Relaxed structures: SiSe2

One point defect at a time was put into strained SiSe2: Si vacancy; Se vacancy; Se interstitial. The perfect cell has 36 atoms. Its lattice was held, and the atoms relaxed.

SiSe2 (Ibam), under +1.5% of biaxial strain in the (100) plane, relaxed in rev-vdW-DF2 (VASP):
{"group": "Ibam", "cell": {"a": 5.921, "b": 9.564, "c": 5.985}, "sites": [["Se", "8j", 0.2196, 0.1247, 0], ["Si", "4a", 0, 0, 0.25]]}

A neutral Si vacancy in SiSe2 (Ibam), under +1.5% of biaxial strain in the (100) plane, 36-atom cell, relaxed in rev-vdW-DF2 (VASP):
35
Lattice="-8.9774 -4.7819 2.9607 8.9774 -4.7819 2.9607 0 9.5638 5.9214" pbc="T T T"
Se 0.161 1.295 1.251
Se 3.006 -1.15 1.403
Si -7.379 -4.782 2.961
Si -4.565 -4.782 2.961
Si -1.706 -4.782 2.961
Si 1.108 -4.782 2.961
Si 7.741 -4.782 2.961
Se 2.962 -3.936 3.91
Se 5.886 -5.567 3.96
Se -3.13 -3.375 4.084
Se 0.053 3.545 4.216
Se -0.286 -5.952 4.338
Se 0.063 -1.115 4.55
Se 6.043 -1.108 4.535
Se -5.93 -1.129 4.566
Se -2.929 1.219 4.649
Se 3.054 1.412 4.87
Si -7.425 0 5.921
Si -4.431 0 5.921
Si -1.431 0 5.921
Si 1.55 0 5.921
Si 4.564 0 5.921
Si 7.528 0 5.921
Se 3.054 -1.412 6.973
Se -2.929 -1.219 7.194
Se -5.93 1.129 7.277
Se 0.063 1.115 7.293
Se 6.043 1.108 7.308
Se -0.286 5.952 7.505
Se 0.053 -3.545 7.627
Se -3.13 3.375 7.759
Se 2.962 3.936 7.933
Se 5.886 5.567 7.883
Se 3.006 1.15 10.439
Se 0.161 -1.295 10.591

A neutral Se vacancy in SiSe2 (Ibam), under +1.5% of biaxial strain in the (100) plane, 36-atom cell, relaxed in rev-vdW-DF2 (VASP):
35
Lattice="-8.9774 -4.7819 2.9607 8.9774 -4.7819 2.9607 0 9.5638 5.9214" pbc="T T T"
Se -2.712 -1.083 1.371
Se 2.712 -1.083 1.371
Si -1.568 -4.791 3.007
Si 1.568 -4.791 3.007
Si -4.686 -4.729 3.039
Si 4.686 -4.729 3.039
Se 0 3.443 4.085
Se 0 -5.968 4.285
Se -3.092 -3.569 4.286
Se 3.092 -3.569 4.286
Se -5.904 -1.197 4.586
Se 5.904 -1.197 4.586
Se 0 -1.085 4.596
Se -3.01 1.273 4.672
Se 3.01 1.273 4.672
Si -7.478 -0.061 5.835
Si 7.478 -0.061 5.835
Si -4.487 0.025 5.942
Si 4.487 0.025 5.942
Si -1.498 0.069 5.937
Si 1.498 0.069 5.937
Se -2.972 -1.149 7.239
Se 2.972 -1.149 7.239
Se -6.056 1.154 7.211
Se 0 1.246 7.248
Se 6.056 1.154 7.211
Se 0 -3.685 7.464
Se 0 5.895 7.612
Se -3.159 3.617 7.677
Se 3.159 3.617 7.677
Si -7.783 4.679 8.766
Si 7.783 4.679 8.766
Se 0 -1.515 10.325
Se -2.757 1.218 10.6
Se 2.757 1.218 10.6

A neutral Se interstitial in SiSe2 (Ibam), under +1.5% of biaxial strain in the (100) plane, 36-atom cell, relaxed in rev-vdW-DF2 (VASP):
37
Lattice="-8.9774 -4.7819 2.9607 8.9774 -4.7819 2.9607 0 9.5638 5.9214" pbc="T T T"
Se -2.836 -1.243 1.309
Se 0.203 1.152 1.347
Si 7.658 -4.803 3.026
Si 4.669 -4.742 3.029
Se -5.756 -6.043 4.162
Se 0.162 -6.005 4.179
Se -2.817 -3.651 4.216
Se -0.239 3.601 4.217
Se 3.129 -3.604 4.316
Se -6.372 -1.174 4.443
Se 2.925 1.029 4.369
Se 5.868 -1.282 4.581
Se -0.212 -1.072 4.615
Se -3.274 1.093 4.579
Si -4.842 -0.101 5.777
Si 4.333 -0.098 5.817
Si -7.767 0.016 5.845
Si 1.433 0.041 5.808
Si -1.928 -0.231 5.904
Si 7.265 0.011 5.877
Se -3.499 -1.563 6.964
Se 2.824 -1.3 7.087
Se -6.223 1.134 7.146
Se 5.731 1.175 7.146
Se 0.68 1.763 7.096
Se -2.821 3.657 7.435
Se 3.237 3.711 7.532
Se -0.267 -3.512 7.557
Se 0.197 6.016 7.576
Se -1.151 0.48 7.9
Si -4.311 4.779 8.786
Si -1.326 4.773 8.798
Si -7.302 4.752 8.887
Si 1.682 4.8 8.861
Se 3.118 1.185 10.503
Se 0.153 -1.233 10.6
Se -2.801 1.272 10.682
